Crystal record: Ba3Ni4Pb4 (I-43m)

The starting structure is that of Sr3Ir4Sn4 (I-43m), with Ir replaced by Ni, Sr replaced by Ba, and Sn replaced by Pb.

VASP relaxed the atoms and the lattice in PBE, with PBE PAW potentials (Ni_pv, Ba_sv_GW, Pb_d), a 520 eV cutoff, Gaussian smearing of 0.1 eV and 5×5×5 k-points along the computed cell's own vectors. The spins are collinear and spin–orbit coupling is left out, so no moment has an orbital part. An atom's moment is the part within a sphere round it, so the atoms' moments needn't add up to the cell's. In a test, a search of spin orders like the one below ended with antiparallel spins for three in four known antiferromagnets, and with parallel ones for seven in eight ferromagnets.

Computing times, on virtual CPUs of a shared server
Method | k-points | Work | Runs | Total CPU time
PBE (VASP) | 5×5×5 | 1 cell of 11 atoms, relaxed | 6 | 6.9 h
A total includes any relaxation, mostly from another method's geometry, and further runs for band edges, spin states, other properties or references, whose cells and meshes can differ.

The PBE formation energy is against the pure elements, each relaxed by the same method, and has no fitted corrections. In a test on known compounds, such values lay typically 0.05 eV per atom from measured enthalpies, and over 0.18 in one case of ten. It doesn't show whether the crystal is stable against other compounds.

Property | Method and value
Net spin moment of the 11-atom cell | PBE gives 1.78 μB
Formation energy | PBE gives −0.185 eV/atom
Volume | PBE gives 25.76 Å³ per atom

In PBE the state given has parallel spins, and no gap or one of under 0.1 eV. Its spins started with sizes of 1.5 μB on Ni. The crystal was first relaxed from a start with parallel spins, and two other patterns of signs were then tried at that geometry. The first state is the one given. The nearest other had antiparallel spins that cancel, and lay 7 meV per atom of Ni above it. So small a difference leaves the true order open. The relaxation kept the symmetry of the atoms and their starting spins. Any distortions of under 0.02 Å were then averaged out.

The crystal is cubic (I-43m). Its 11-atom cell in JSON:
{"lattice_angstrom": [[-4.1375, 4.1375, 4.1375], [4.1375, -4.1375, 4.1375], [4.1375, 4.1375, -4.1375]], "species": ["Ni", "Ni", "Ni", "Ni", "Ba", "Ba", "Ba", "Pb", "Pb", "Pb", "Pb"], "fractional": [[0.0, 0.7765, 0.0], [0.0, 0.0, 0.7765], [0.2235, 0.2235, 0.2235], [0.7765, 0.0, 0.0], [0.5, 0.5, 0.0], [0.0, 0.5, 0.5], [0.5, 0.0, 0.5], [0.3993, 0.0, 0.0], [0.0, 0.0, 0.3993], [0.0, 0.3993, 0.0], [0.6007, 0.6007, 0.6007]]}

Spin moments in μB, in the same order of atoms:
PBE: 0.33 0.33 0.33 0.33 0.02 0.02 0.02 0.03 0.03 0.03 0.03